Relaxed structures: YNbO4

Films of YNbO4 with (010) faces were cut to different thicknesses. Each has the bulk's composition, and bare surfaces. Indices refer to the conventional cell of the ordered crystal (P2/c). The in-plane lattice was held at the bulk's, and all atoms relaxed.

YNbO4 (P2/c), relaxed in PBEsol (Quantum ESPRESSO):
{"group": "P2/c", "cell": {"a": 5.087, "b": 5.389, "c": 5.278, "beta": 96.07}, "sites": [["Nb", "2f", 0.5, 0.2019, 0.75], ["O", "4g", 0.2518, 0.4225, 0.5964], ["O", "4g", 0.2635, 0.0581, 0.9819], ["Y", "2e", 0, 0.2595, 0.25]]}

The (010) surface of YNbO4 (P2/c), 5.4 Å film, relaxed in PBEsol (Quantum ESPRESSO):
12
Lattice="5.2782 0.0017 0 -0.5394 5.0579 0 0 0 17.7658" pbc="T T F"
O 1.973 2.845 6.572
O 4.653 4.744 6.572
Y 3.583 1.266 7.549
Nb 0.674 3.794 7.461
O 2.087 0.057 8.473
O -0.199 2.473 8.473
O 4.726 0.058 9.293
O 2.44 2.474 9.293
Y 0.944 1.265 10.217
Nb 3.313 3.795 10.305
O 4.612 2.846 11.194
O 2.014 4.743 11.194

The (010) surface of YNbO4 (P2/c), 10.8 Å film, relaxed in PBEsol (Quantum ESPRESSO):
24
Lattice="5.2782 0.0017 0 -0.5394 5.0579 0 0 0 23.1603" pbc="T T F"
O 1.995 2.887 6.555
O 4.632 4.702 6.555
Nb 0.674 3.794 7.448
Y 3.583 1.266 7.55
O 2.01 0.125 8.442
O -0.122 2.405 8.442
O 2.55 2.596 9.283
O 4.076 4.993 9.283
Y 0.944 1.265 10.181
Nb 3.313 3.795 10.475
O 4.644 2.592 11.248
O 1.982 4.997 11.248
O 2.005 2.591 11.912
O 4.621 4.998 11.912
Nb 0.674 3.794 12.686
Y 3.583 1.266 12.98
O -0.089 2.595 13.877
O 1.437 4.992 13.877
O 4.649 0.125 14.718
O 2.517 2.406 14.718
Y 0.944 1.265 15.61
Nb 3.313 3.795 15.713
O 4.634 2.888 16.605
O 1.992 4.701 16.605

The (010) surface of YNbO4 (P2/c), 16.2 Å film, relaxed in PBEsol (Quantum ESPRESSO):
36
Lattice="5.2782 0.0017 0 -0.5394 5.0579 0 0 0 28.5547" pbc="T T F"
O 1.996 2.888 6.555
O 4.63 4.702 6.555
Nb 0.674 3.794 7.445
Y 3.583 1.266 7.555
O 2.006 0.122 8.445
O -0.119 2.407 8.445
O 2.561 2.59 9.285
O 4.065 4.999 9.285
Y 0.944 1.265 10.18
Nb 3.313 3.795 10.48
O 4.653 2.594 11.254
O 1.974 4.995 11.254
O 2.02 2.597 11.901
O 4.606 4.992 11.901
Nb 0.674 3.794 12.673
Y 3.583 1.266 12.978
O -0.013 2.541 13.857
O 1.361 5.047 13.857
O 2.626 2.542 14.698
O 4 5.048 14.698
Y 0.944 1.265 15.577
Nb 3.313 3.795 15.881
O 4.659 2.598 16.653
O 1.967 4.991 16.653
O 2.014 2.594 17.3
O 4.613 4.996 17.3
Nb 0.674 3.794 18.075
Y 3.583 1.266 18.375
O -0.078 2.589 19.27
O 1.426 4.998 19.27
O 4.645 0.123 20.11
O 2.521 2.408 20.11
Y 0.944 1.265 20.999
Nb 3.313 3.795 21.11
O 4.635 2.888 22
O 1.991 4.701 22
